Pb6SnTe7 (R-3m)

The starting structure is that of PbTe (Fm-3m), with 1/7 of the Pb replaced by Sn in one ordered arrangement.

Method
We optimised the atoms and lattice with plane-wave HSE06, keeping the symmetry. For comparison we relaxed it with r2SCAN.

Computing times, on virtual CPUs of a shared AMD EPYC server
Method | k-points | One run
HSE06 | 7×7×7 | 81 s on 16 CPUs
r2SCAN | 7×7×7 | 1.8 min on 2 CPUs
r2SCAN+rVV10 | 7×7×7 | 90 s on 4 CPUs
HISS | 4×4×4 | 1.9 min on 8 CPUs
One run is the wall time to compute the 14-atom cell from scratch, at fixed geometry with those k-points, plus any analysis of its bands, orbitals and charges, which differs between methods.

Spin-orbit coupling is left out of the properties listed below, though the crystal holds Pb and Te. For the thermal conductivity, force constants were fitted to randomly displaced supercells, with k-meshes of their own, for the phonons' Boltzmann equation with three-phonon, four-phonon and isotope scattering. The crystal is perfect, ordered and at its 0 K volume, and conduction and scattering by electrons are left out. With r2SCAN or PBEsol, half of about 90 measured crystals came within a fifth and nine in ten within a factor of 2, not counting the softest and most anharmonic, for which no value is given. Heat that tunnels between modes is added, by Wigner's formula. Where no program gave Born charges under r2SCAN, PBEsol's were used, which in eleven tests changed a value by up to 4%. A random alloy can conduct several times less than an ordered one, and tens of times less if its masses differ widely.

Properties
Band gap (eV): HSE06 gives 1.00, r2SCAN gives 0.90
Formation energy (eV/atom): HSE06 gives −0.441, r2SCAN gives −0.475
Volume per atom (Å³): HSE06 gives 34.25, r2SCAN gives 34.52
Mean lattice thermal conductivity at 300 K (W/(m K)): r2SCAN gives 0.81

In HSE06 the gap is direct. PBEsol in a DFT program disagrees on the mean lattice thermal conductivity at 300 K, giving 1.74 W/(m K). The tight-binding model GFN1-xTB disagrees on the volume per atom, giving 29.41 Å³.

Experiment
The measured band gap is 0.113 eV at 0 K (Tauber et al., 1967; on samples of about this composition whose sites are disordered), while HSE06 gives 1.00 eV.

Stability
The polar vibrations of monochalcogenides of Ge, Sn or Pb are sensitive to the pseudopotential, the basis and, with a narrow gap or none, the k-mesh. Under one functional, two programs can differ on them by tens of cm⁻¹, and even on whether the cell is stable, so a difference between methods needn't come from the functional. At 0 K, PBEsol in a DFT program finds no imaginary vibration at the zone centre, though r2SCAN finds a vibration that is very soft or unstable.

Structure
The crystal is trigonal (R-3m). Its primitive cell in extended XYZ format, in Å:
14
Lattice="-4.5915 0 0 2.2957 -3.9763 0 2.2957 1.3254 26.2619" pbc="T T T"
Sn 2.296 -1.325 13.131
Te 0 0 0
Te 0 0 22.484
Te 2.296 -1.325 18.705
Te 0 -2.651 14.915
Te 0 0 11.347
Te -2.296 -1.325 7.557
Te 0 -2.651 3.778
Pb 2.296 -1.325 24.373
Pb 0 -2.651 20.596
Pb 0 0 16.816
Pb 0 -2.651 9.446
Pb 0 0 5.666
Pb -2.296 -1.325 1.888